Relaxed structures: MgCd5Te6

In MgCd5Te6, one Cd atom in 10 (site 1 of 3) was replaced by V, Mn or In. All runs used one cell of 24 atoms, in which the atoms and the lattice relaxed.

MgCd5Te6 (R3), relaxed in HSE06:
{"group": "R3", "cell": {"a": 8.012, "c": 22.728}, "sites": [["Cd", "3a", 0, 0, 0.6673], ["Cd", "3a", 0, 0, 0.9998], ["Cd", "9b", 0.0006, 0.3327, 0.1664], ["Mg", "3a", 0, 0, 0.3334], ["Te", "3a", 0, 0, 0.2098], ["Te", "3a", 0, 0, 0.5421], ["Te", "3a", 0, 0, 0.8746], ["Te", "9b", 0.0041, 0.3368, 0.0413]]}

V substituting for Cd (site 1 of 3) in MgCd5Te6 (R3), 1 in 10, spin-polarized, relaxed in r2SCAN:
24
Lattice="-8.0024 0 0 4.0012 -6.9303 0 4.0012 -2.3101 15.0288" pbc="T T T"
Mg 0 -4.62 0.036
Te 4.001 -6.93 2.82
Te 0 -4.62 2.839
Te -4.001 -2.31 2.825
Cd -1.336 -6.934 3.798
Cd 2.671 -4.62 3.798
Cd -1.335 -2.307 3.798
Te -1.369 -6.959 6.645
Te 2.71 -4.636 6.645
Te -1.341 -2.265 6.645
V 4.001 -6.93 7.392
Cd 0 -4.62 7.519
Mg -4.001 -2.31 7.542
Te 4.001 -6.93 10.144
Te -4.001 -2.31 10.329
Te 0 -4.62 10.355
Cd -1.38 -6.934 11.245
Cd 2.694 -4.658 11.245
Cd -1.314 -2.268 11.245
Te -1.381 -6.931 14.09
Te 2.692 -4.661 14.09
Te -1.31 -2.269 14.09
Cd 0 -4.62 15.001
Cd -4.001 -2.31 14.997

V substituting for Cd (site 1 of 3) in MgCd5Te6 (R3), 1 in 10, spin-polarized, relaxed in PBEsol:
24
Lattice="-7.9243 0 0 3.9622 -6.8627 0 3.9622 -2.2876 14.8882" pbc="T T T"
Mg 0 -4.575 0.051
Te 3.962 -6.863 2.77
Te 0 -4.575 2.843
Te -3.962 -2.288 2.816
Cd -1.338 -6.868 3.76
Cd 2.654 -4.588 3.76
Cd -1.316 -2.27 3.76
Te -1.402 -6.879 6.586
Te 2.696 -4.637 6.586
Te -1.295 -2.209 6.586
V 3.962 -6.863 7.355
Cd 0 -4.575 7.437
Mg -3.962 -2.288 7.459
Te 3.962 -6.863 10.034
Te 0 -4.575 10.243
Te -3.962 -2.288 10.236
Cd -1.361 -6.862 11.138
Cd 2.661 -4.61 11.138
Cd -1.3 -2.253 11.138
Te -1.358 -6.857 13.952
Te 2.655 -4.611 13.952
Te -1.297 -2.258 13.952
Cd -3.962 -2.288 14.837
Cd 0 -4.575 14.878

Mn substituting for Cd (site 1 of 3) in MgCd5Te6 (R3), 1 in 10, spin-polarized, relaxed in r2SCAN:
24
Lattice="-7.9836 0 0 3.9918 -6.914 0 3.9918 -2.3047 15.1032" pbc="T T T"
Mg 0 -4.609 0.023
Te 3.992 -6.914 2.825
Te 0 -4.609 2.828
Te -3.992 -2.305 2.836
Cd -1.334 -6.912 3.808
Cd 2.662 -4.613 3.808
Cd -1.327 -2.302 3.808
Te -1.383 -6.938 6.65
Te 2.708 -4.643 6.65
Te -1.325 -2.247 6.65
Mn 3.992 -6.914 7.53
Cd 0 -4.609 7.546
Mg -3.992 -2.305 7.54
Te 3.992 -6.914 10.279
Te -3.992 -2.305 10.344
Te 0 -4.609 10.388
Cd -1.348 -6.922 11.318
Cd 2.677 -4.621 11.318
Cd -1.329 -2.285 11.318
Te -1.37 -6.914 14.158
Te 2.681 -4.644 14.158
Te -1.311 -2.27 14.158
Cd 0 -4.609 15.091
Cd -3.992 -2.305 15.087

Mn substituting for Cd (site 1 of 3) in MgCd5Te6 (R3), 1 in 10, spin-polarized, relaxed in PBEsol:
24
Lattice="-7.9008 0 0 3.9504 -6.8423 0 3.9504 -2.2808 14.9394" pbc="T T T"
Mg 0 -4.562 0.031
Te 3.95 -6.842 2.786
Te 0 -4.562 2.822
Te -3.95 -2.281 2.817
Cd -1.328 -6.842 3.774
Cd 2.639 -4.571 3.774
Cd -1.311 -2.271 3.774
Te -1.402 -6.852 6.586
Te 2.685 -4.63 6.586
Te -1.283 -2.202 6.586
Mg -3.95 -2.281 7.447
Mn 3.95 -6.842 7.455
Cd 0 -4.562 7.456
Te 3.95 -6.842 10.141
Te -3.95 -2.281 10.239
Te 0 -4.562 10.267
Cd -1.339 -6.848 11.187
Cd 2.649 -4.578 11.187
Cd -1.311 -2.259 11.187
Te -1.346 -6.839 13.998
Te 2.645 -4.588 13.998
Te -1.3 -2.257 13.998
Cd 0 -4.562 14.937
Cd -3.95 -2.281 14.914

Mn substituting for Cd (site 1 of 3) in MgCd5Te6 (R3), 1 in 10, spin-polarized, relaxed in HSE06:
24
Lattice="-7.9956 0 0 3.9978 -6.9244 0 3.9978 -2.3081 15.1124" pbc="T T T"
Mg 0 -4.616 0.015
Te 3.998 -6.924 2.834
Te 0 -4.616 2.823
Te -3.998 -2.308 2.836
Cd -1.333 -6.922 3.803
Cd 2.663 -4.618 3.803
Cd -1.33 -2.309 3.803
Te -1.368 -6.948 6.647
Te 2.703 -4.635 6.647
Te -1.336 -2.266 6.647
Mn 3.998 -6.924 7.534
Mg -3.998 -2.308 7.545
Cd 0 -4.616 7.555
Te 3.998 -6.924 10.308
Te 0 -4.616 10.398
Te -3.998 -2.308 10.352
Cd -1.346 -6.933 11.326
Cd 2.68 -4.624 11.326
Cd -1.333 -2.292 11.326
Te -1.37 -6.926 14.17
Te 2.685 -4.648 14.17
Te -1.315 -2.275 14.17
Cd 0 -4.616 15.099
Cd -3.998 -2.308 15.102

In substituting for Cd (site 1 of 3) in MgCd5Te6 (R3), 1 in 10, relaxed in r2SCAN:
24
Lattice="-8.0493 0 0 4.0246 -6.9709 0 4.0246 -2.3236 15.2039" pbc="T T T"
Cd 4.025 -6.971 0.056
Te 0 -4.647 2.774
Te -4.025 -2.324 2.811
Te 4.025 -6.971 2.909
Cd -1.305 -6.963 3.771
Cd 2.658 -4.619 3.771
Cd -1.353 -2.359 3.771
Te -1.195 -6.995 6.618
Te 2.63 -4.508 6.618
Te -1.436 -2.439 6.618
In 4.025 -6.971 7.522
Mg -4.025 -2.324 7.625
Cd 0 -4.647 7.653
Te -4.025 -2.324 10.432
Te 4.025 -6.971 10.508
Te 0 -4.647 10.493
Cd -1.33 -6.986 11.439
Cd 2.69 -4.63 11.439
Cd -1.36 -2.326 11.439
Te -1.359 -6.986 14.282
Te 2.705 -4.655 14.282
Te -1.345 -2.301 14.282
Mg 4.025 -6.971 15.167
Cd 0 -4.647 15.172

In substituting for Cd (site 1 of 3) in MgCd5Te6 (R3), 1 in 10, relaxed in PBEsol:
24
Lattice="-7.9933 0 0 3.9967 -6.9224 0 3.9967 -2.3075 14.9864" pbc="T T T"
Cd 3.997 -6.922 0.026
Te 0 -4.615 2.771
Te -3.997 -2.307 2.796
Te 3.997 -6.922 2.851
Cd -1.312 -6.917 3.701
Cd 2.649 -4.6 3.701
Cd -1.337 -2.328 3.701
Te -1.224 -6.937 6.536
Te 2.623 -4.514 6.536
Te -1.399 -2.394 6.536
In 3.997 -6.922 7.43
Cd 0 -4.615 7.539
Mg -3.997 -2.307 7.527
Te 0 -4.615 10.343
Te -3.997 -2.307 10.309
Te 3.997 -6.922 10.354
Cd -1.317 -6.931 11.257
Cd 2.664 -4.597 11.257
Cd -1.347 -2.317 11.257
Te -1.34 -6.93 14.073
Te 2.675 -4.618 14.073
Te -1.335 -2.297 14.073
Mg 3.997 -6.922 14.956
Cd 0 -4.615 14.964
